Relaxed structures: CoNiCu4

One point defect at a time was put into CoNiCu4: Ni-on-Co antisite; Co-on-Ni antisite. The perfect cell has 24 atoms. Its lattice was held, and the atoms relaxed.

A neutral Ni-on-Co antisite in CoNiCu4 (R-3m), 24-atom cell, spin-polarized, relaxed in PBEsol (VASP):
{"group": "R-3m", "cell": {"a": 7.648, "c": 18.725}, "sites": [["Co", "9e", 0, 0.5, 0], ["Cu", "6c", 0, 0, 0.1251], ["Cu", "6c", 0, 0, 0.3753], ["Cu", "18h", 0.0002, 0.5001, 0.8747], ["Cu", "18h", 0.0002, 0.5001, 0.6249], ["Ni", "3a", 0, 0, 0], ["Ni", "3b", 0, 0, 0.5], ["Ni", "9d", 0, 0.5, 0.5]]}

A neutral Co-on-Ni antisite in CoNiCu4 (R-3m), 24-atom cell, spin-polarized, relaxed in PBEsol (VASP):
{"group": "R-3m", "cell": {"a": 7.648, "c": 18.725}, "sites": [["Co", "3a", 0, 0, 0], ["Co", "3b", 0, 0, 0.5], ["Co", "9d", 0, 0.5, 0.5], ["Cu", "6c", 0, 0, 0.125], ["Cu", "6c", 0, 0, 0.3748], ["Cu", "18h", 0.0001, 0.5, 0.3748], ["Cu", "18h", 0.0003, 0.5001, 0.1249], ["Ni", "9e", 0, 0.5, 0]]}
